Relaxed structures: HfTi2Pt4Sb4

The Ti and Hf atoms of HfTi2Pt4Sb4 were arranged in different patterns on the sites that they share. All patterns used one cell of 22 atoms with 6 of these sites, and the atoms and the lattice relaxed.

HfTi2Pt4Sb4 (Fmm2), relaxed in HSE06 (VASP):
{"group": "Fmm2", "cell": {"a": 8.814, "b": 8.816, "c": 12.219}, "sites": [["Hf", "4a", 0, 0, 0], ["Pt", "8c", 0, 0.2371, 0.8666], ["Pt", "8d", 0.2371, 0, 0.1333], ["Sb", "4a", 0, 0, 0.2656], ["Sb", "4a", 0, 0, 0.7344], ["Sb", "8b", 0.25, 0.25, 0], ["Ti", "8b", 0.25, 0.25, 0.25]]}

HfTi2Pt4Sb4 (started in Fmm2), relaxed in PBEsol (VASP) (doubtful: it relaxed to a cell whose proportions differ from the given one's by over 8%):
{"group": "I-42m", "cell": {"a": 6.232, "c": 12.19}, "sites": [["Hf", "2b", 0, 0, 0.5], ["Pt", "8i", 0.2363, 0.2363, 0.633], ["Sb", "4c", 0, 0.5, 0], ["Sb", "4e", 0, 0, 0.2335], ["Ti", "4d", 0, 0.5, 0.25]]}

HfTi2Pt4Sb4 (Fmm2), relaxed in r2SCAN (VASP):
{"group": "Fmm2", "cell": {"a": 8.861, "b": 8.861, "c": 12.263}, "sites": [["Hf", "4a", 0, 0, 0], ["Pt", "8c", 0, 0.2359, 0.8668], ["Pt", "8d", 0.2359, 0, 0.1332], ["Sb", "4a", 0, 0, 0.2666], ["Sb", "4a", 0, 0, 0.7335], ["Sb", "8b", 0.25, 0.25, 0], ["Ti", "8b", 0.25, 0.25, 0.25]]}

HfTi2Pt4Sb4 (C2), relaxed in HSE06 (VASP):
{"group": "C2", "cell": {"a": 8.796, "b": 12.236, "c": 6.221, "beta": 134.99}, "sites": [["Hf", "2b", 0, 0.75, 0.5], ["Pt", "4c", 0.2273, 0.1295, 0.9914], ["Pt", "4c", 0.2359, 0.8705, 0.4632], ["Sb", "2a", 0, 0.2681, 0], ["Sb", "2a", 0, 0.732, 0], ["Sb", "2b", 0, 0.5002, 0.5], ["Sb", "2b", 0, 0.9999, 0.5], ["Ti", "2a", 0, 0, 0], ["Ti", "2b", 0, 0.25, 0.5]]}

HfTi2Pt4Sb4 (started in C2), relaxed in PBEsol (VASP) (doubtful: it relaxed to a cell whose proportions differ from the given one's by over 8%):
{"group": "I-4", "cell": {"a": 6.22, "c": 12.216}, "sites": [["Hf", "2c", 0, 0.5, 0.25], ["Pt", "8g", 0.228, 0.7651, 0.6295], ["Sb", "4e", 0, 0, 0.2314], ["Sb", "4f", 0, 0.5, 0.5003], ["Ti", "2b", 0, 0, 0.5], ["Ti", "2d", 0, 0.5, 0.75]]}

HfTi2Pt4Sb4 (started in C2), relaxed in r2SCAN (VASP):
{"group": "I-4", "cell": {"a": 6.255, "c": 12.282}, "sites": [["Hf", "2c", 0, 0.5, 0.25], ["Pt", "8g", 0.2276, 0.7652, 0.6298], ["Sb", "4e", 0, 0, 0.2316], ["Sb", "4f", 0, 0.5, 0.5001], ["Ti", "2b", 0, 0, 0.5], ["Ti", "2d", 0, 0.5, 0.75]]}

HfTi2Pt4Sb4 (Aem2), relaxed in PBEsol (VASP) (doubtful: it relaxed to a cell whose proportions differ from the given one's by over 8%):
{"group": "Aem2", "cell": {"a": 8.789, "b": 8.797, "c": 12.223}, "sites": [["Hf", "4b", 0.5, 0, 0.0004], ["Pt", "4c", 0.0181, 0.25, 0.6189], ["Pt", "4c", 0.4809, 0.25, 0.6225], ["Pt", "8d", 0.2452, 0.0185, 0.8796], ["Sb", "4a", 0, 0, 0.2476], ["Sb", "4b", 0.5, 0, 0.252], ["Sb", "4c", 0.2468, 0.25, 0.4813], ["Sb", "4c", 0.2479, 0.25, 0.0185], ["Ti", "4a", 0, 0, 0.4994], ["Ti", "4c", 0.2479, 0.25, 0.7501]]}

HfTi2Pt4Sb4 (Aem2), relaxed in r2SCAN (VASP):
{"group": "Aem2", "cell": {"a": 8.84, "b": 8.848, "c": 12.286}, "sites": [["Hf", "4b", 0.5, 0, 0.0006], ["Pt", "4c", 0.0182, 0.25, 0.6184], ["Pt", "4c", 0.4806, 0.25, 0.6224], ["Pt", "8d", 0.2452, 0.0187, 0.8799], ["Sb", "4a", 0, 0, 0.2476], ["Sb", "4b", 0.5, 0, 0.252], ["Sb", "4c", 0.247, 0.25, 0.4815], ["Sb", "4c", 0.2481, 0.25, 0.0183], ["Ti", "4a", 0, 0, 0.4993], ["Ti", "4c", 0.2478, 0.25, 0.7501]]}

HfTi2Pt4Sb4 (Ama2), relaxed in r2SCAN (VASP):
{"group": "Ama2", "cell": {"a": 8.846, "b": 8.849, "c": 12.28}, "sites": [["Hf", "4a", 0, 0, 0.9999], ["Pt", "4b", 0.25, 0.0191, 0.8781], ["Pt", "4b", 0.25, 0.4815, 0.8812], ["Pt", "8c", 0.0188, 0.2475, 0.6201], ["Sb", "4a", 0, 0, 0.2519], ["Sb", "4a", 0, 0, 0.7483], ["Sb", "4b", 0.25, 0.248, 0.4815], ["Sb", "4b", 0.25, 0.2529, 0.0184], ["Ti", "4a", 0, 0, 0.5005], ["Ti", "4b", 0.25, 0.2498, 0.7499]]}
